Relaxed structures: AuCuSn2

One point defect at a time was put into AuCuSn2: Cu-on-Sn antisite (next to 3 Au and 3 Cu); Au vacancy. The perfect cell has 32 atoms. Its lattice was held, and the atoms relaxed.

A neutral Cu-on-Sn antisite (next to 3 Au and 3 Cu) in AuCuSn2 (P-6m2), 32-atom cell, relaxed in PBE:
{"group": "P3m1", "cell": {"a": 8.621, "c": 10.696}, "sites": [["Au", "1b", "1/3", "2/3", 0.3636], ["Au", "1b", "1/3", "2/3", 0.6352], ["Au", "3d", 0.3172, 0.1586, 0.6403], ["Au", "3d", 0.3346, 0.1673, 0.3653], ["Cu", "1a", 0, 0, 0.7805], ["Cu", "1b", "1/3", "2/3", 0.1137], ["Cu", "1b", "1/3", "2/3", 0.8842], ["Cu", "3d", 0.3274, 0.1637, 0.8832], ["Cu", "3d", 0.3338, 0.1669, 0.1151], ["Sn", "1a", 0, 0, 0.2285], ["Sn", "1c", "2/3", "1/3", 0.5042], ["Sn", "1c", "2/3", "1/3", 0.998], ["Sn", "3d", 0.1638, 0.3277, 0.9944], ["Sn", "3d", 0.1659, 0.3317, 0.5013], ["Sn", "3d", 0.5002, 0.0004, 0.2293], ["Sn", "3d", 0.5007, 0.0013, 0.7684]]}

A neutral Au vacancy in AuCuSn2 (P-6m2), 32-atom cell, relaxed in PBE:
{"group": "P3m1", "cell": {"a": 8.621, "c": 10.696}, "sites": [["Au", "1a", 0, 0, 0.3727], ["Au", "3d", 0.0009, 0.5005, 0.6361], ["Au", "3d", 0.5032, 0.0065, 0.3654], ["Cu", "1a", 0, 0, 0.1156], ["Cu", "1a", 0, 0, 0.8779], ["Cu", "3d", 0.0015, 0.5008, 0.1156], ["Cu", "3d", 0.0039, 0.502, 0.8841], ["Sn", "1b", "1/3", "2/3", 0.4953], ["Sn", "1b", "1/3", "2/3", 0.9925], ["Sn", "1c", "2/3", "1/3", 0.2329], ["Sn", "1c", "2/3", "1/3", 0.7732], ["Sn", "3d", 0.1593, 0.3186, 0.7614], ["Sn", "3d", 0.1658, 0.3315, 0.2312], ["Sn", "3d", 0.3212, 0.1606, 0.5075], ["Sn", "3d", 0.3321, 0.1661, 0.9998]]}
